ScTaCl8 (P2)

ScTaCl8 was built from ScNbCl8 (P2; itself made from HfCl4 by substitution) by replacing Nb by Ta.

Our DFT code relaxed the cell in PBE+D3(BJ), with our DFT code's soft PAW datasets, plane waves to 420 eV, Gaussian smearing of 0.02 eV. That geometry also served for the hybrid HSE06 (VASP). A copy was also relaxed with the machine-learned potential SevenNet-l3i5+D3(BJ).

Computing times, on virtual CPUs of a shared Intel Xeon (Granite Rapids) server
Method | k-points | One run
PBE+D3(BJ) (our DFT code) | 5×4×4 | 2.6 min on 1 CPU
HSE06 (VASP) | 3×2×3 | not given
SevenNet-l3i5+D3(BJ) | n/a | under 1 s on 1 CPU
One run is the wall time to compute the 10-atom cell from scratch, at fixed geometry with those k-points, plus any analysis of its bands, orbitals and charges, which differs between methods.

The crystal is monoclinic (P2). Its primitive cell in JSON:
{"lattice_angstrom": [[6.1303, 0.0, 0.0608], [0.0, 7.2928, 0.0], [-1.9288, 0.0, 5.9412]], "species": ["Cl", "Cl", "Cl", "Cl", "Cl", "Cl", "Cl", "Cl", "Sc", "Ta"], "fractional": [[0.2479, 0.6176, 0.2745], [0.7521, 0.6176, 0.7255], [0.7798, 0.8607, 0.2598], [0.2202, 0.8607, 0.7402], [0.7252, 0.1311, 0.7655], [0.2748, 0.1311, 0.2345], [0.7702, 0.4009, 0.2733], [0.2298, 0.4009, 0.7267], [0.5, 0.3241, 0.5], [0.0, 0.6553, 0.5]]}

Method | Band gap (eV) | Formation energy (eV/atom) | Volume per atom (Å³) | Bulk modulus (GPa)
PBE+D3(BJ) | 2.07 | −1.731 | 26.65 | 12
HSE06 | 3.16 | n/a | n/a | n/a
SevenNet-l3i5+D3(BJ) | n/a | −1.717 | 26.60 | 12

In PBE+D3(BJ) the gap is indirect; the valence edge is mainly Cl p; the conduction edge is mainly Ta d. mBJ in the program VASP has no result, as it failed a test of convergence.

At 0 K, PBE+D3(BJ) finds no imaginary vibration at the zone centre.